MgHg2SSe2 (Cmc21)

The starting structure is a calculated one from the Alexandria database (agm004751377).

Method
We optimised the atoms and lattice with plane-wave HSE06 in our DFT code, keeping the symmetry. We then ran r2SCAN+SOC (our DFT code) on the result. For comparison we relaxed it with r2SCAN (our DFT code).

Computing times, on virtual CPUs of a shared AMD EPYC server
Method | k-points | One run
HSE06 (our DFT code) | 4×4×4 | 1.9 min on 4 CPUs
HSE06 (VASP) | 3×3×3 | not given
r2SCAN (our DFT code) | 4×4×4 | 2 min on 1 CPU
mTASK (VASP) | 4×4×4 | not given
r2SCAN+SOC (our DFT code) | 4×4×4 | 74 s on 4 CPUs
HSE12 (our DFT code) | 3×3×3 | 1.8 min on 2 CPUs
One run is the wall time to compute the 12-atom cell from scratch, at fixed geometry with those k-points, plus any analysis of its bands, orbitals and charges, which differs between methods. Semilocal runs correct the energies, forces and stresses of HSE06 (VASP) and HSE12 (our DFT code) for a coarse k-mesh, and a single run's time leaves them out.

The formation energy's elemental references include the S8 molecule.

Structure
{"space_group": "Cmc21 (No. 36)", "abc_angstrom": [12.757, 7.342, 6.941], "angles": [90, 90, 90], "sites": [["Mg", "4a", 0, 0.1525, 0.0012], ["S", "4a", 0, 0.1515, 0.6473], ["Se", "8b", 0.1599, 0.3282, 0.1357], ["Hg", "8b", 0.3383, 0.1752, 0.0217]]}

Mg has 2 S at 2.45 to 2.46 and 2 Se at 2.59 Å; Hg has 1 S at 2.58 and 3 Se at 2.66 to 2.68 Å.

Properties
Property | HSE06 | r2SCAN | r2SCAN+SOC
Band gap (eV) | 1.25 | 0.78 | 0.72
Formation energy (eV/atom) | −0.687 | −0.675 | n/a
Volume per atom (Å³) | 27.09 | 27.11 | n/a
Harmonic-mean electron mass (m_e) | n/a | 0.100 | 0.098
Harmonic-mean hole mass (m_e) | n/a | 0.27 | 0.26

In HSE06 the gap is direct; the valence edge is mainly Se p and S p; the conduction edge is mainly Hg s and Se s. Local-orbital LDA in the program CP2K disagrees on the band gap, giving 0.14 eV. LDA in the program VASP disagrees on the band gap, giving 0.22 eV.

Stability
At 0 K, PBEsol in our DFT code finds no imaginary vibration at the zone centre.